LaY2Cd (Pmm2)

LaY2Cd was built from LaY2In (Pmm2) by replacing In by Cd.

The geometry is from PBEsol (our DFT code, 420 eV cutoff) under symmetry constraints.

Computing times, on virtual CPUs of a shared AMD EPYC server
Method | k-points | One run
PBEsol (our DFT code) | 10×8×5 | 35 s on 1 CPU
MS-PBEl (VASP) | 10×8×5 | not given
r2SCAN (our DFT code) | 10×8×5 | 49 s on 1 CPU
HSE06 (our DFT code) | 8×7×4 | 1.9 min on 2 CPUs
HISS+SOC (our DFT code) | 8×7×4 | 6.1 min on 8 CPUs
One run is the wall time to compute the 4-atom cell from scratch, at fixed geometry with those k-points, plus any analysis of its bands, orbitals and charges, which differs between methods.

The plasma energy is the unscreened one, from the bands' slopes on the Fermi surface, which was sampled on a fine grid of its own, and not on the k-mesh. It is not the plasmon's energy, which is shifted by transitions between bands. Among metals that have been measured, Drude fits to optical data mostly come within 10% of such values for simple and noble metals. They are up to about 40% lower for transition metals and their compounds, and lower still for strongly correlated ones. The mean over directions is a root mean square. The product ρλ of resistivity and mean free path follows from the Fermi surface alone, which was sampled on a fine grid of its own, and not on the k-mesh. It assumes one mean free path λ for all electrons, and gives neither ρ nor λ by itself. The smaller it is, the less resistivity a thin film's or wire's surfaces add. As a guide to real films it is rough: among metals that have been measured, fits to resistivity against thickness match it for some, and are larger for most, at times tenfold. The mean over directions is a harmonic one.

data_LaY2Cd
_symmetry_space_group_name_H-M 'Pmm2'
_symmetry_Int_Tables_number 25
_cell_length_a 3.578
_cell_length_b 4.697
_cell_length_c 6.859
_cell_angle_alpha 90
_cell_angle_beta 90
_cell_angle_gamma 90
loop_
_atom_site_label
_atom_site_fract_x
_atom_site_fract_y
_atom_site_fract_z
Y1 0 0 0.4761
Y2 0.5 0.5 0.728
Cd1 0.5 0.5 0.2488
La1 0 0 0.0047

Formation energy (eV/atom): PBEsol gives −0.101
Volume per atom (Å³): PBEsol gives 28.82
Drude plasma energy (mean over directions), in eV: PBEsol gives 2.79
Resistivity times mean free path, ρλ (mean over directions), in 10⁻¹⁶ Ω m²: PBEsol gives 19.0

It has no band gap in PBEsol, and the states at the Fermi level are mainly Y d and La d. It has none in HSE06 or HISS+SOC either. The machine-learned potential SevenNet-l3i5 has no result, as it relaxes the parent to another structure.

At 0 K, r2SCAN in our DFT code finds no imaginary vibration at the zone centre.